Computed properties of Bi2RuAlO6 (P4/mmm)

Bi2RuAlO6 was built from Bi2RuFeO6 (P2/m; itself made from BiFeO3 by substitution) by replacing Fe by Al.

PBEsol: plane-wave DFT (VASP), gave the structure
SevenNet-0: machine-learned potential, relaxed for itself

Computing times, on virtual CPUs of a shared server
Method | k-points | One run
PBEsol (VASP) | 9×6×6 | 2.5 min on 1 CPU
r2SCAN (VASP) | 9×6×6 | 6.1 min on 2 CPUs
SevenNet-0 | n/a | under 1 s on 1 CPU
One run is the wall time to compute the 10-atom cell from scratch, at fixed geometry with those k-points, plus any analysis of its bands, orbitals and charges, which differs between methods.

A machine-learned potential finds that this structure, once disturbed, distorts and gains at least 127 meV per atom. The density of states is a broadened average over interpolated bands, and can be 20% or more from the value at the Fermi level itself.

data_Bi2RuAlO6
_symmetry_space_group_name_H-M 'P4/mmm'
_symmetry_Int_Tables_number 123
_cell_length_a 5.488
_cell_length_b 5.488
_cell_length_c 3.778
_cell_angle_alpha 90
_cell_angle_beta 90
_cell_angle_gamma 90
loop_
_atom_site_label
_atom_site_fract_x
_atom_site_fract_y
_atom_site_fract_z
O1 0 0 0
O2 0.2568 0.2568 0.5
O3 0.5 0.5 0
Al1 0.5 0.5 0.5
Ru1 0 0 0.5
Bi1 0 0.5 0

Property | PBEsol | SevenNet-0
Formation energy (eV/atom) | −1.466 | n/a
Volume per atom (Å³) | 11.38 | 11.94
Bulk modulus (GPa) | n/a | 193
Density of states at E_F (states/eV per atom) | 0.36 | n/a

It has no band gap in PBEsol, and the states at the Fermi level are mainly Ru d.

At 0 K, SevenNet-0 finds it unstable, with imaginary vibration at the zone centre (down to 249i cm⁻¹).